Relaxed structures: Ga3As2Sb

Biaxial strain was applied to Ga3As2Sb in the (0001) plane. Positive strain is tensile. Indices refer to the conventional cell of the ordered crystal (P3m1). On the cubic axes of the simpler crystal in which As and Sb aren't told apart, (0001) is of the type {111}. The atoms and the rest of the lattice relaxed, so that the only stress is the imposed one.

Ga3As2Sb (P3m1), -2% biaxial strain in the (0001) plane, relaxed in PBE (VASP):
{"group": "P3m1", "cell": {"a": 4.098, "c": 20.663}, "sites": [["As", "1a", 0, 0, 0.3821], ["As", "1b", "1/3", "2/3", 0.7024], ["As", "1c", "2/3", "1/3", 0.0422], ["As", "1c", "2/3", "1/3", 0.5423], ["Ga", "1a", 0, 0, 0.0027], ["Ga", "1a", 0, 0, 0.5028], ["Ga", "1b", "1/3", "2/3", 0.3426], ["Ga", "1b", "1/3", "2/3", 0.8222], ["Ga", "1c", "2/3", "1/3", 0.1622], ["Ga", "1c", "2/3", "1/3", 0.6629], ["Sb", "1a", 0, 0, 0.8729], ["Sb", "1b", "1/3", "2/3", 0.2128]]}

Ga3As2Sb (P3m1), -1% biaxial strain in the (0001) plane, relaxed in PBE (VASP):
{"group": "P3m1", "cell": {"a": 4.139, "c": 20.569}, "sites": [["As", "1a", 0, 0, 0.3818], ["As", "1b", "1/3", "2/3", 0.7021], ["As", "1c", "2/3", "1/3", 0.042], ["As", "1c", "2/3", "1/3", 0.542], ["Ga", "1a", 0, 0, 0.003], ["Ga", "1a", 0, 0, 0.503], ["Ga", "1b", "1/3", "2/3", 0.3428], ["Ga", "1b", "1/3", "2/3", 0.8226], ["Ga", "1c", "2/3", "1/3", 0.1626], ["Ga", "1c", "2/3", "1/3", 0.6632], ["Sb", "1a", 0, 0, 0.8725], ["Sb", "1b", "1/3", "2/3", 0.2123]]}

Ga3As2Sb (P3m1), +1% biaxial strain in the (0001) plane, relaxed in PBE (VASP):
{"group": "P3m1", "cell": {"a": 4.223, "c": 20.386}, "sites": [["As", "1a", 0, 0, 0.3813], ["As", "1b", "1/3", "2/3", 0.7014], ["As", "1c", "2/3", "1/3", 0.0416], ["As", "1c", "2/3", "1/3", 0.5412], ["Ga", "1a", 0, 0, 0.0035], ["Ga", "1a", 0, 0, 0.5039], ["Ga", "1b", "1/3", "2/3", 0.3437], ["Ga", "1b", "1/3", "2/3", 0.8231], ["Ga", "1c", "2/3", "1/3", 0.1635], ["Ga", "1c", "2/3", "1/3", 0.6635], ["Sb", "1a", 0, 0, 0.8717], ["Sb", "1b", "1/3", "2/3", 0.2117]]}

Ga3As2Sb (P3m1), +2% biaxial strain in the (0001) plane, relaxed in PBE (VASP):
{"group": "P3m1", "cell": {"a": 4.265, "c": 20.301}, "sites": [["As", "1a", 0, 0, 0.3811], ["As", "1b", "1/3", "2/3", 0.7011], ["As", "1c", "2/3", "1/3", 0.0414], ["As", "1c", "2/3", "1/3", 0.5409], ["Ga", "1a", 0, 0, 0.0038], ["Ga", "1a", 0, 0, 0.5042], ["Ga", "1b", "1/3", "2/3", 0.344], ["Ga", "1b", "1/3", "2/3", 0.8234], ["Ga", "1c", "2/3", "1/3", 0.1639], ["Ga", "1c", "2/3", "1/3", 0.6637], ["Sb", "1a", 0, 0, 0.8713], ["Sb", "1b", "1/3", "2/3", 0.2114]]}

Ga3As2Sb (P3m1), +2% biaxial strain in the (0001) plane, other dimensions held, relaxed in PBE (VASP):
{"group": "P3m1", "cell": {"a": 4.265, "c": 20.478}, "sites": [["As", "1a", 0, 0, 0.3813], ["As", "1b", "1/3", "2/3", 0.7014], ["As", "1c", "2/3", "1/3", 0.0416], ["As", "1c", "2/3", "1/3", 0.5411], ["Ga", "1a", 0, 0, 0.0035], ["Ga", "1a", 0, 0, 0.504], ["Ga", "1b", "1/3", "2/3", 0.3439], ["Ga", "1b", "1/3", "2/3", 0.8231], ["Ga", "1c", "2/3", "1/3", 0.1637], ["Ga", "1c", "2/3", "1/3", 0.6635], ["Sb", "1a", 0, 0, 0.8714], ["Sb", "1b", "1/3", "2/3", 0.2115]]}
